Relaxed structures from a DFT study of S on P's site in InP (F-43m)

They can include metastable forms and reference structures, such as a clean host or a free molecule. Learned potentials proposed many of the starting structures, and made any amorphous part.

A periodic cell (In27P26S, atomic moments summing to 0.6 μB), relaxed in DD-RSH-CAM:
54
Lattice="-8.8286 0 8.8286 0 8.8286 8.8286 -8.8286 8.8286 0" pbc="T T T"
In -5.876 2.948 2.941
In -0.025 2.959 2.969
In -5.845 8.777 2.967
P -4.403 4.411 4.413
P -7.363 7.347 4.412
P -10.3 10.288 4.407
In -5.873 0.003 5.87
In -8.812 2.943 5.876
In -11.766 5.888 5.877
In -5.878 5.884 5.88
In -8.826 8.836 5.88
In -11.76 11.764 5.882
P -10.289 7.35 7.348
P -13.233 10.289 7.343
P -10.296 13.242 7.35
P -7.352 4.41 7.357
P -4.405 7.352 7.354
P -7.351 10.295 7.352
In -11.766 2.946 8.824
In -5.841 2.955 8.793
In -8.821 5.891 8.824
In -11.757 8.832 8.812
In -5.877 8.829 8.82
In -0.02 8.778 8.795
In -8.826 11.774 8.816
In -11.761 14.711 8.828
In -5.884 14.701 8.82
P -10.292 4.414 10.29
P -13.231 7.348 10.275
P -7.35 7.358 10.291
S -16.177 10.267 10.298
P -10.289 10.294 10.29
P -4.411 10.302 10.291
P -13.242 13.24 10.3
P -7.352 13.232 10.295
P -10.299 16.181 10.308
In -11.768 5.888 11.767
In -5.883 5.891 11.763
In -8.821 8.829 11.763
In -2.947 8.835 11.764
In -11.762 11.771 11.756
In -8.825 14.704 11.763
P -10.291 7.355 13.237
P -13.236 10.302 13.236
P -7.348 10.296 13.233
P -16.178 13.244 13.233
P -10.295 13.232 13.24
P -13.237 16.18 13.233
In -11.763 8.825 14.712
In -14.719 11.773 14.706
In -17.65 14.715 14.715
P -10.287 10.304 16.183
P -13.235 13.235 16.174
P -16.163 16.181 16.174

A periodic cell (In27P26S, charge -1), relaxed in DD-RSH-CAM:
54
Lattice="-8.8286 0 8.8286 0 8.8286 8.8286 -8.8286 8.8286 0" pbc="T T T"
In -5.893 2.95 2.941
In -11.782 8.859 2.995
In -6.332 9.26 3.039
In -8.413 11.347 3.081
P -4.394 4.425 4.378
P -7.424 7.385 4.416
P -10.307 10.297 4.458
In -2.924 2.956 5.848
In -0.03 5.847 5.835
In -5.881 5.932 5.801
In -11.768 5.888 5.947
In -14.736 8.811 5.935
In -8.906 8.795 5.952
P -7.383 4.473 7.29
P -4.432 7.375 7.335
P -13.167 10.288 7.293
P -7.366 10.319 7.336
P -10.325 13.256 7.363
P -10.311 7.316 7.474
In -5.77 3.071 8.617
In -2.954 5.926 8.83
In -5.899 8.861 8.818
In -8.84 11.781 8.821
In -11.672 2.97 8.921
In -8.846 5.8 8.922
In -14.65 5.962 8.917
In -11.872 8.772 8.911
S -15.606 9.758 9.407
P -7.357 7.363 10.297
P -10.324 10.296 10.281
P -4.404 10.302 10.306
P -13.264 13.262 10.298
P -7.361 13.254 10.295
P -10.302 16.229 10.309
P -10.067 4.191 10.481
P -13.326 7.434 10.504
In -11.724 5.819 11.656
In -5.902 5.912 11.803
In -8.851 8.834 11.761
In -11.778 11.778 11.759
In -8.841 14.718 11.767
P -10.321 7.323 13.196
P -13.273 10.346 13.229
P -7.351 10.278 13.241
P -10.323 13.255 13.246
P -16.172 13.258 13.258
P -13.232 16.176 13.276
In -11.81 8.817 14.628
In -8.833 11.763 14.687
In -14.673 11.854 14.756
P -10.354 10.305 16.129
P -16.195 16.059 16.136
P -13.196 13.243 16.292
In -8.912 8.729 17.467

A periodic cell (In27P26S, charge -3), relaxed in DD-RSH-CAM:
54
Lattice="-8.8286 0 8.8286 0 8.8286 8.8286 -8.8286 8.8286 0" pbc="T T T"
In -8.653 11.209 2.761
P -4.388 4.429 4.375
P -7.37 7.375 4.38
P -10.322 10.226 4.423
In -2.846 2.976 5.786
In -5.895 5.91 5.82
In -8.877 8.756 5.906
P -13.077 10.275 7.203
P -7.357 4.42 7.336
P -4.41 7.35 7.339
P -7.376 10.292 7.33
P -10.268 13.262 7.332
P -10.32 7.303 7.425
In -5.67 3.028 8.613
In -11.736 2.989 8.834
In -5.891 8.841 8.813
In -8.829 11.779 8.831
In -11.726 14.74 8.828
In -8.865 5.806 8.896
In -14.725 6.059 8.861
In -11.882 8.756 8.901
In -8.913 0.582 9.292
S -15.165 9.611 9.321
P -7.355 7.336 10.295
P -10.312 10.274 10.284
P -4.405 10.291 10.306
P -13.223 13.252 10.301
P -7.359 13.276 10.295
P -10.286 16.209 10.298
P -10.187 4.266 10.417
P -13.326 7.428 10.495
In -11.743 5.869 11.645
In -8.852 8.803 11.786
In -11.772 11.746 11.789
In -5.9 11.781 11.765
In -14.782 14.642 11.809
In -8.864 14.725 11.785
In -11.811 17.587 11.809
In -15.201 9.432 11.883
P -16.308 13.119 13.143
P -10.285 7.274 13.231
P -13.229 10.31 13.283
P -7.344 10.27 13.254
P -10.317 13.241 13.264
P -13.31 16.133 13.27
In -11.732 8.803 14.659
In -8.851 11.741 14.716
In -14.729 11.836 14.683
In -17.533 14.72 14.712
In -11.812 14.693 14.758
In -14.777 17.596 14.83
P -10.338 10.29 16.165
P -13.305 13.261 16.255
P -16.36 16.273 16.298

A periodic cell (In27P26S, charge -2, atomic moments summing to 0.5 μB), relaxed in DD-RSH-CAM:
54
Lattice="-8.8286 0 8.8286 0 8.8286 8.8286 -8.8286 8.8286 0" pbc="T T T"
In -8.563 11.183 2.757
In -5.894 2.953 2.944
In -11.817 8.808 3.012
In -6.273 9.254 2.992
P -4.394 4.435 4.382
P -7.397 7.383 4.406
P -10.302 10.268 4.415
In -2.861 2.973 5.795
In -5.879 5.934 5.825
In -11.802 5.873 5.933
In -8.901 8.788 5.924
In -14.76 8.789 5.975
P -13.103 10.292 7.226
P -7.359 4.453 7.323
P -4.408 7.376 7.346
P -7.374 10.302 7.335
P -10.287 13.262 7.341
P -10.32 7.307 7.437
In -5.683 3.072 8.61
In -2.904 5.931 8.826
In -5.898 8.854 8.823
In -8.837 11.778 8.826
In -11.728 2.998 8.874
In -8.862 5.811 8.907
In -14.71 6.01 8.869
In -11.873 8.77 8.891
In -8.859 0.237 9.004
S -15.244 9.644 9.3
P -7.357 7.346 10.299
P -10.317 10.282 10.283
P -4.406 10.298 10.31
P -13.221 13.272 10.303
P -7.36 13.261 10.297
P -10.302 16.215 10.343
P -10.151 4.243 10.437
P -13.316 7.412 10.476
In -11.733 5.852 11.664
In -8.848 8.819 11.775
In -11.773 11.756 11.776
In -14.779 14.66 11.808
In -8.845 14.71 11.789
P -16.29 13.119 13.136
P -10.295 7.304 13.223
P -13.257 10.324 13.256
P -7.347 10.277 13.253
P -10.321 13.242 13.262
P -13.299 16.137 13.273
In -11.752 8.826 14.66
In -14.734 11.845 14.693
In -8.831 11.76 14.711
In -17.59 14.675 14.665
P -10.333 10.318 16.173
P -16.313 16.188 16.225
P -13.28 13.25 16.253
